Relaxed structures: Y2HfSiO7

A uniaxial stress strained Y2HfSiO7 along [001]. Positive strain is tensile. Indices refer to the conventional cell of the ordered crystal (Cm). The atoms and the rest of the lattice relaxed, so that the only stress is the imposed one.

Y2HfSiO7 (Cm), relaxed in LDA (VASP):
{"group": "Cm", "cell": {"a": 6.742, "b": 9.066, "c": 5.123, "beta": 100.62}, "sites": [["Hf", "2a", 0.2447, 0.5, 0.5898], ["O", "2a", 0.0253, 0, 0.5387], ["O", "2a", 0.1084, 0.5, 0.2226], ["O", "2a", 0.4245, 0, 0.6744], ["O", "4b", 0.2337, 0.1484, 0.2305], ["O", "4b", 0.25, 0.3187, 0.7916], ["Si", "2a", 0.2323, 0, 0.4173], ["Y", "4b", 0.4988, 0.1982, 0.0065]]}

Y2HfSiO7 (Cm), -0.5% uniaxial strain along [001], relaxed in LDA (VASP):
{"group": "Cm", "cell": {"a": 6.746, "b": 9.09, "c": 5.097, "beta": 100.61}, "sites": [["Hf", "2a", 0.2451, 0.5, 0.5905], ["O", "2a", 0.0256, 0, 0.5402], ["O", "2a", 0.109, 0.5, 0.2218], ["O", "2a", 0.4247, 0, 0.6751], ["O", "4b", 0.2335, 0.1481, 0.2302], ["O", "4b", 0.2497, 0.3184, 0.7908], ["Si", "2a", 0.2322, 0, 0.4176], ["Y", "4b", 0.4985, 0.1982, 0.0064]]}

Y2HfSiO7 (Cm), +0.5% uniaxial strain along [001], relaxed in LDA (VASP):
{"group": "Cm", "cell": {"a": 6.738, "b": 9.043, "c": 5.148, "beta": 100.61}, "sites": [["Hf", "2a", 0.2443, 0.5, 0.5892], ["O", "2a", 0.0249, 0, 0.5375], ["O", "2a", 0.1079, 0.5, 0.2233], ["O", "2a", 0.4242, 0, 0.6737], ["O", "4b", 0.2339, 0.1486, 0.2308], ["O", "4b", 0.2502, 0.319, 0.7922], ["Si", "2a", 0.2324, 0, 0.4172], ["Y", "4b", 0.4991, 0.1982, 0.0065]]}

Y2HfSiO7 (Cm), +1% uniaxial strain along [001], relaxed in LDA (VASP):
{"group": "Cm", "cell": {"a": 6.733, "b": 9.021, "c": 5.174, "beta": 100.62}, "sites": [["Hf", "2a", 0.2439, 0.5, 0.5886], ["O", "2a", 0.0245, 0, 0.5361], ["O", "2a", 0.1074, 0.5, 0.2241], ["O", "2a", 0.424, 0, 0.6729], ["O", "4b", 0.234, 0.1489, 0.2311], ["O", "4b", 0.2505, 0.3193, 0.7929], ["Si", "2a", 0.2324, 0, 0.417], ["Y", "4b", 0.4994, 0.1982, 0.0066]]}

Y2HfSiO7 (Cm), +1% uniaxial strain along [001], other dimensions held, relaxed in LDA (VASP):
{"group": "Cm", "cell": {"a": 6.745, "b": 9.066, "c": 5.174, "beta": 100.71}, "sites": [["Hf", "2a", 0.2447, 0.5, 0.5896], ["O", "2a", 0.0243, 0, 0.5347], ["O", "2a", 0.1068, 0.5, 0.225], ["O", "2a", 0.4237, 0, 0.6723], ["O", "4b", 0.2335, 0.1485, 0.2301], ["O", "4b", 0.2513, 0.3202, 0.7945], ["Si", "2a", 0.2321, 0, 0.4158], ["Y", "4b", 0.4994, 0.1976, 0.0067]]}
